Relaxed structures: ZrCr2

Biaxial strain was applied to ZrCr2 in the (111) plane. Positive strain is tensile. The atoms and the rest of the lattice relaxed, so that the only stress is the imposed one.

ZrCr2 (Fd-3m), -1.5% biaxial strain in the (111) plane, relaxed in r2SCAN (VASP):
{"group": "R-3m", "cell": {"a": 4.94, "c": 12.494}, "sites": [["Cr", "3a", 0, 0, 0], ["Cr", "9d", 0, 0.5, 0.5], ["Zr", "6c", 0, 0, 0.3754]]}

ZrCr2 (Fd-3m), -1.5% biaxial strain in the (111) plane, relaxed in PBEsol (VASP):
{"group": "R-3m", "cell": {"a": 4.908, "c": 12.416}, "sites": [["Cr", "3a", 0, 0, 0], ["Cr", "9d", 0, 0.5, 0.5], ["Zr", "6c", 0, 0, 0.3754]]}

ZrCr2 (Fd-3m), +1.5% biaxial strain in the (111) plane, relaxed in r2SCAN (VASP):
{"group": "R-3m", "cell": {"a": 5.091, "c": 12.068}, "sites": [["Cr", "3b", 0, 0, 0.5], ["Cr", "9e", 0, 0.5, 0], ["Zr", "6c", 0, 0, 0.1255]]}

ZrCr2 (Fd-3m), +1.5% biaxial strain in the (111) plane, relaxed in PBEsol (VASP):
{"group": "R-3m", "cell": {"a": 5.057, "c": 11.994}, "sites": [["Cr", "3b", 0, 0, 0.5], ["Cr", "9e", 0, 0.5, 0], ["Zr", "6c", 0, 0, 0.1255]]}

ZrCr2 (Fd-3m), +3% biaxial strain in the (111) plane, relaxed in r2SCAN (VASP):
{"group": "R-3m", "cell": {"a": 5.166, "c": 11.858}, "sites": [["Cr", "3b", 0, 0, 0.5], ["Cr", "9e", 0, 0.5, 0], ["Zr", "6c", 0, 0, 0.1261]]}

ZrCr2 (Fd-3m), +3% biaxial strain in the (111) plane, relaxed in PBEsol (VASP):
{"group": "R-3m", "cell": {"a": 5.132, "c": 11.792}, "sites": [["Cr", "3b", 0, 0, 0.5], ["Cr", "9e", 0, 0.5, 0], ["Zr", "6c", 0, 0, 0.126]]}

ZrCr2 (Fd-3m), +3% biaxial strain in the (111) plane, other dimensions held, relaxed in r2SCAN (VASP):
{"group": "R-3m", "cell": {"a": 5.166, "c": 12.285}, "sites": [["Cr", "3b", 0, 0, 0.5], ["Cr", "9e", 0, 0.5, 0], ["Zr", "6c", 0, 0, 0.1256]]}

ZrCr2 (Fd-3m), +3% biaxial strain in the (111) plane, other dimensions held, relaxed in PBEsol (VASP):
{"group": "R-3m", "cell": {"a": 5.132, "c": 12.205}, "sites": [["Cr", "3b", 0, 0, 0.5], ["Cr", "9e", 0, 0.5, 0], ["Zr", "6c", 0, 0, 0.1256]]}
